Hexagonal Zr6MnIn2 from first principles

The starting structure is a calculated one from the Alexandria database (agm002346243).

GPAW relaxed the cell in PBEsol, with GPAW's PBE PAW data sets, plane waves to 550 eV, Gaussian smearing of 0.1 eV. That geometry also served for the hybrid HSE06 (VASP). A copy was also relaxed with the machine-learned potential PET-OMat-S and r2SCAN (VASP).

Computing times, on virtual CPUs of a shared Intel Xeon server
Method | k-points | One run
PBEsol (GPAW) | 5×5×10 | 3.9 min on 6 CPUs
r2SCAN (VASP) | 5×5×10 | not given
r2SCAN-L (VASP) | 5×5×10 | not given
HSE06 (VASP) | 6×6×10 | not given
PET-OMat-S | n/a | under 1 s on 1 CPU
PBEsol+DMFT (w2dynamics) | 10×6×6 | not given
One run is the wall time to compute the 9-atom cell from scratch, at fixed geometry with those k-points, plus any analysis of its bands, orbitals and charges, which differs between methods. HSE06 (VASP) takes its exact exchange from every second k-point along each axis. DMFT's k-points and times are for primitive cells, which can have fewer atoms, and one run covers its bands and all the iterations of its loop.

The properties listed below are for a state with no moment on Mn. The formation energy's elemental references include antiferromagnetic fcc Mn. HSE06 tends to make a metal's bands too wide and its moments too large, so a GGA is often nearer to measurement. The density of states is a broadened average over interpolated bands, and can be 20% or more from the value at the Fermi level itself.

data_Zr6MnIn2
_symmetry_space_group_name_H-M 'P-62m'
_symmetry_Int_Tables_number 189
_cell_length_a 8.04
_cell_length_b 8.04
_cell_length_c 3.336
_cell_angle_alpha 90
_cell_angle_beta 90
_cell_angle_gamma 120
loop_
_atom_site_label
_atom_site_fract_x
_atom_site_fract_y
_atom_site_fract_z
Mn1 0 0 0
Zr1 0 0.6236 0
Zr2 0 0.2447 0.5
In1 0.3333 0.6667 0.5

At 0 K, PET-OMat-S finds no imaginary vibration in a supercell of 36 atoms.

Formation energy (eV/atom): PBEsol gives −0.256, PET-OMat-S gives −0.225, r2SCAN gives −0.211
Volume per atom (Å³): PBEsol gives 20.75, PET-OMat-S gives 21.69, r2SCAN gives 21.62
Bulk modulus (GPa): PET-OMat-S gives 92
Density of states within 0.4 eV of E_F (states/eV per atom): PBEsol gives 1.07, HSE06 gives 0.75, r2SCAN gives 1.01

It has no band gap in PBEsol, and the states at the Fermi level are mainly Zr d. It has none in HSE06 either. Dynamical mean-field theory (PBEsol+DMFT in w2dynamics; U = 6 eV and J = 0.76 eV on Mn d) describes the paramagnet at 600 K. Such results depend on U and J. The paramagnet is a Fermi liquid. It has a mass enhancement of 1.0 and no large unscreened d moment.